PbHgTe2 (Cm)

PbHgTe2 was modelled from PbCdS2 (Cm; itself made from CdS by substitution) by replacing S by Te, then replacing Cd by Mg, then replacing Mg by Hg.

We optimised the atoms and lattice with plane-wave PBEsol, keeping the symmetry. We then ran the hybrid PBE0 on the result. For comparison we relaxed it with the machine-learned potential PET-MAD-S 1.6.

Computing times, on virtual CPUs of a shared Intel Xeon (Granite Rapids) server
Method | k-points | One run
PBEsol | 6×6×2 | 2.5 min on 6 CPUs
r2SCAN+rVV10 | 6×6×2 | 4.2 min on 4 CPUs
PBE0 | 4×4×1 | 7.8 min on 8 CPUs
PET-MAD-S 1.6 | n/a | under 1 s on 1 CPU
One run is the wall time to compute the 16-atom cell from scratch, at fixed geometry with those k-points, plus any analysis of its bands, orbitals and charges, which differs between methods.

A machine-learned potential finds that this structure, once disturbed, distorts and gains at least 30 meV per atom. The PBE0 k-mesh misses a band edge, which was reached by a step of 0.23 eV along the PBEsol bands. Spin-orbit coupling is left out of the properties listed below, though the crystal holds Hg, Pb and Te.

The crystal is monoclinic (Cm). Its primitive cell in POSCAR format:
PbHgTe2
1.0
6.8377 -2.3172 -0.2587
6.8377 2.3172 -0.2587
-2.9103 0 18.7802
Te Hg Pb
8 4 4
Direct
0.7893 0.7893 0.4565
0.2981 0.2981 0.7306
0.8121 0.8121 0.9561
0.5436 0.5436 0.0944
0.2955 0.2955 0.2359
0.0335 0.0335 0.3681
0.5644 0.5644 0.5944
0.0489 0.0489 0.8155
0.9922 0.9922 0.5142
0.5084 0.5084 0.7305
0.2522 0.2522 0.8735
0.2423 0.2423 0.3738
0.0355 0.0355 0.9852
0.5227 0.5227 0.2653
0.792 0.792 0.6292
0.7693 0.7693 0.1266

Method | Band gap (eV) | Formation energy (eV/atom) | Volume per atom (Å³) | Harmonic-mean electron mass (m_e)
PBEsol | 0.58 | −0.119 | 36.98 | 0.641
PBE0 | 1.69 | n/a | n/a | n/a
PET-MAD-S 1.6 | n/a | −0.257 | 39.60 | n/a

In PBEsol the gap is indirect; the valence edge is mainly Te p.

At 0 K, PET-MAD-S 1.6 finds a vibration that is very soft or unstable.